Dy3NiCrSe7 (P63)

The starting structure is that of Sm3CoAlS7 (P63), with Sm replaced by Dy, Al replaced by Cr, S replaced by Se, and Co replaced by Ni.

Method
VASP relaxed the atoms and the lattice in PBE, with PBE PAW potentials (Cr_pv, Ni_pv, Se, Dy_3), a 520 eV cutoff, Gaussian smearing of 0.05 eV and 3×3×4 k-points along the computed cell's own vectors. The spins are collinear and spin–orbit coupling is left out, so no moment has an orbital part. An atom's moment is the part within a sphere round it, so the atoms' moments needn't add up to the cell's. In a test, such moments on V to Ni lay typically 0.2 to 0.4 μB from measured ordered moments. In a test, a search of spin orders like the one below ended with antiparallel spins for three in four known antiferromagnets, and with parallel ones for seven in eight ferromagnets.

Computing times, on virtual CPUs of a shared server
Method | k-points | Work | Runs | Total CPU time
PBE (VASP) | 3×3×4 | 1 cell of 24 atoms, relaxed | 8 | 6.8 h
A total includes any relaxation, mostly from another method's geometry, and further runs for band edges, spin states, other properties or references, whose cells and meshes can differ.

The 4f electrons of Dy are frozen in the core, as in Dy³⁺, so no computed moment includes theirs. By Hund's rules the free ion has 10 μB, from spin and orbit together, and a crystal's field can lower that. The PBE formation energy is against the pure elements, each relaxed by the same method. It includes the fitted corrections of Wang et al. (2021) that the Materials Project uses: −0.472 eV for each Se. In a test on known compounds, such values lay typically 0.05 eV per atom from measured enthalpies, and over 0.18 in one case of ten. It doesn't show whether the crystal is stable against other compounds.

Structure
The crystal is hexagonal (P63). Its 24-atom cell in JSON:
{"lattice_angstrom": [[9.8528, 0.0, 0.0], [-4.9264, 8.5328, 0.0], [0.0, 0.0, 6.6692]], "species": ["Cr", "Cr", "Ni", "Ni", "Se", "Se", "Se", "Se", "Se", "Se", "Se", "Se", "Se", "Se", "Se", "Se", "Se", "Se", "Dy", "Dy", "Dy", "Dy", "Dy", "Dy"], "fractional": [[0.3333, 0.6667, 0.3464], [0.6667, 0.3333, 0.8464], [0.0, 0.0, 0.9303], [0.0, 0.0, 0.4303], [0.1291, 0.235, 0.1716], [0.765, 0.8941, 0.1716], [0.1059, 0.8709, 0.1716], [0.8709, 0.765, 0.6716], [0.235, 0.1059, 0.6716], [0.8941, 0.1291, 0.6716], [0.087, 0.5247, 0.5116], [0.4753, 0.5623, 0.5116], [0.4377, 0.913, 0.5116], [0.913, 0.4753, 0.0116], [0.5247, 0.4377, 0.0116], [0.5623, 0.087, 0.0116], [0.3333, 0.6667, 0.9818], [0.6667, 0.3333, 0.4818], [0.2123, 0.3764, 0.7749], [0.6236, 0.8359, 0.7749], [0.1641, 0.7877, 0.7749], [0.7877, 0.6236, 0.2749], [0.3764, 0.1641, 0.2749], [0.8359, 0.2123, 0.2749]]}

Spin moments in μB, without the 4f electrons of Dy, in the same order of atoms:
PBE: 2.75 −2.75 1.06 −1.06 0.03 0.03 0.03 −0.03 −0.03 −0.03 −0.04 −0.04 −0.04 0.04 0.04 0.04 0.00 0.00 −0.01 −0.01 −0.01 0.01 0.01 0.01

Results
Net spin moment of the 24-atom cell, without the 4f electrons of Dy: PBE gives 0.00 μB
Formation energy: PBE gives −1.469 eV/atom
Volume: PBE gives 23.36 Å³ per atom

In PBE the state given has antiparallel spins that cancel, and no gap or one of under 0.1 eV. Its spins started with sizes of 4 μB on Cr and 3 μB on Ni. The crystal was first relaxed from a start with parallel spins, and two other patterns of signs were then tried at that geometry. The lower lay 4 meV per atom of Cr or Ni below the first state, so it was relaxed in its turn and is the one given. The first had parallel spins, with a net moment of 9.37 μB for this cell. So small a difference leaves the true order open. The relaxation kept the symmetry of the atoms and their starting spins. Any distortions of under 0.02 Å were then averaged out.